Relaxed structures: BaSrTi2O6

One point defect at a time was put into BaSrTi2O6: O vacancy (site 1 of 4); O vacancy (site 3 of 4). The perfect cell has 30 atoms. Its lattice was held, and the atoms relaxed.

A neutral O vacancy (site 3 of 4) in BaSrTi2O6 (Pm), 30-atom cell, spin-polarized, relaxed in PBEsol (Quantum ESPRESSO) (doubtful: the result may have an error that comes from the set-up or the analysis):
29
Lattice="3.9281 0 3.9777 0 7.8515 0 -7.8563 0 3.9777" pbc="T T T"
Ti 0.012 5.914 0.123
Ti -0.006 1.913 0.313
O -0.001 3.96 0.315
O -0.009 7.811 0.432
Sr -1.988 0.077 2.295
Sr 1.987 0.078 2.259
O -3.927 1.865 2.251
O 0 1.949 2.277
Ba -1.982 3.88 2.28
Ba 1.981 3.88 2.274
O -4.033 5.987 2.282
O -1.934 5.943 4.122
O 0.01 7.81 4.121
Ti 0.005 1.912 4.241
O 0.001 3.96 4.239
O -5.895 1.891 4.267
Ti -3.928 1.916 4.266
O -1.961 1.891 4.265
O 1.964 1.895 4.266
O -3.928 3.929 4.266
Ti -3.931 5.923 4.266
O 1.966 5.938 4.267
O -3.928 7.842 4.266
O -5.92 5.942 4.411
Ti -0.016 5.914 4.431
O -3.818 5.987 6.25
Sr -1.965 0.076 6.255
O -3.93 1.865 6.28
Ba -1.965 3.867 6.255

A neutral O vacancy (site 3 of 4) in BaSrTi2O6 (Pm), 30-atom cell, spin-polarized, relaxed in vdW-DF-cx (SIESTA) (doubtful: the result may have an error that comes from the set-up or the analysis):
29
Lattice="3.9408 0 3.9647 0 7.8734 0 -7.8816 0 3.9647" pbc="T T T"
Ti 0.011 5.93 0.152
Ti -0.001 1.921 0.313
O 0.002 3.969 0.322
O -0.007 7.837 0.425
O -3.942 1.877 2.246
Sr -2.004 0.066 2.275
Sr 2.002 0.066 2.264
O 0 1.954 2.269
Ba -1.993 3.894 2.268
Ba 1.992 3.894 2.271
O -4.033 5.999 2.271
O -1.944 5.961 4.119
O 0.008 7.836 4.113
O -1.969 1.899 4.249
Ti 0.001 1.92 4.226
O -0.002 3.969 4.217
O -5.913 1.899 4.254
Ti -3.941 1.923 4.252
O 1.971 1.901 4.252
O -3.941 3.941 4.252
Ti -3.945 5.938 4.252
O 1.973 5.958 4.254
O -3.941 7.864 4.252
Ti -0.017 5.93 4.387
O -5.934 5.961 4.385
Sr -1.971 0.056 6.234
Ba -1.971 3.888 6.234
O -3.842 5.998 6.233
O -3.94 1.878 6.257
